Ti3MoAl2 (P4/mmm)

This crystal was built from Ti3MoGa2 (P4/mmm) by replacing Ga by Al.

r2SCAN: meta-GGA DFT (our DFT code), gave the structure
PBEsol: plane-wave DFT (our DFT code), relaxed for itself

Computing times, on virtual CPUs of a shared AMD EPYC server
Method | k-points | One run
r2SCAN (our DFT code) | 12×12×4 | 35 s on 1 CPU
PBEsol (our DFT code) | 12×12×4 | 25 s on 1 CPU
r2SCAN+rVV10 (VASP) | 12×12×4 | not given
mBEEF (VASP) | 12×12×4 | not given
HSE06 (our DFT code) | 10×10×3 | 53 s on 2 CPUs
HISS (our DFT code) | 10×10×3 | 58 s on 2 CPUs
One run is the wall time to compute the 6-atom cell from scratch, at fixed geometry with those k-points, plus any analysis of its bands, orbitals and charges, which differs between methods.

The plasma energy is the unscreened one, from the bands' slopes on the Fermi surface, which was sampled on a fine grid of its own, and not on the k-mesh. It is not the plasmon's energy, which is shifted by transitions between bands. Among metals that have been measured, Drude fits to optical data mostly come within 10% of such values for simple and noble metals. They are up to about 40% lower for transition metals and their compounds, and lower still for strongly correlated ones. The mean over directions is a root mean square. The product ρλ of resistivity and mean free path follows from the Fermi surface alone, which was sampled on a fine grid of its own, and not on the k-mesh. It assumes one mean free path λ for all electrons, and gives neither ρ nor λ by itself. The smaller it is, the less resistivity a thin film's or wire's surfaces add. As a guide to real films it is rough: among metals that have been measured, fits to resistivity against thickness match it for some, and are larger for most, at times tenfold. The mean over directions is a harmonic one, and can be far from the value in any one direction: here the values in the basal plane and along c differ by a factor of up to 2.0.

Property | r2SCAN | PBEsol
Formation energy (eV/atom) | −0.377 | −0.352
Volume per atom (Å³) | 16.07 | 15.74
Drude plasma energy (mean over directions), in eV | 2.58 | 2.64
Resistivity times mean free path, ρλ (mean over directions), in 10⁻¹⁶ Ω m² | 21.2 | 19.9

It has no band gap in r2SCAN, and the states at the Fermi level are mainly Ti d. It has none in HSE06 or HISS either.

At 0 K, PBEsol finds an imaginary vibration in a supercell of 192 atoms, which may only come from too few k-points, though PBEsol in the program VASP finds no imaginary vibration at the zone centre.

The crystal is tetragonal (P4/mmm). Its primitive cell in extended XYZ format, in Å:
6
Lattice="3.2216 0 0 0 3.2216 0 0 0 9.2887" pbc="T T T"
Ti 0 0 0
Ti 0 0 3.208
Ti 0 0 6.08
Al 1.611 1.611 1.627
Al 1.611 1.611 7.662
Mo 1.611 1.611 4.644